Crystal record: Ta3NbP4 (Pmmm)

Ta3NbP4 was modelled from Ta3NbC4 (Pmmm; itself made from TaC by substitution) by replacing C by P.

How was it computed?
VASP relaxed the cell in PBE, with PBE PAW potentials (P, Nb_sv, Ta_pv), a 520 eV cutoff, Gaussian smearing of 0.1 eV. A copy was also relaxed with the machine-learned potential PET-OMat-S.

Computing times, on virtual CPUs of a shared server
Method | k-points | One run
PBE (VASP) | 10×7×5 | 3.2 min on 2 CPUs
revTPSS (VASP) | 10×7×5 | 6.7 min on 6 CPUs
PET-OMat-S | n/a | under 1 s on 1 CPU
One run is the wall time to compute the 8-atom cell from scratch, at fixed geometry with those k-points, plus any analysis of its bands, orbitals and charges, which differs between methods.

A machine-learned potential finds that this structure, once disturbed, distorts and gains at least 257 meV per atom. The density of states is a broadened average over interpolated bands, and can be 20% or more from the value at the Fermi level itself. The formation energy's elemental references include orthorhombic P.

Where are the atoms?
The crystal is orthorhombic (Pmmm). Its primitive cell in extended XYZ format, in Å:
8
Lattice="0 0 -3.5773 0 5.075 0 7.1637 0 0" pbc="T T T"
P 1.804 2.538 0
P 5.36 2.538 0
P 0 0 -1.789
P 3.582 0 -1.789
Nb 0 2.538 -1.789
Ta 5.437 0 0
Ta 1.727 0 0
Ta 3.582 2.538 -1.789

What does the calculation predict?
Method | Formation energy (eV/atom) | Volume per atom (Å³) | Density of states at E_F (states/eV per atom)
PBE | −0.484 | 16.26 | 0.65
PET-OMat-S | −0.460 | 16.32 | n/a

It has no band gap in PBE, and the states at the Fermi level are mainly Ta d and Nb d.

What is known of its stability?
At 0 K, PET-OMat-S finds it unstable, with imaginary vibration at the zone centre (down to 148i cm⁻¹).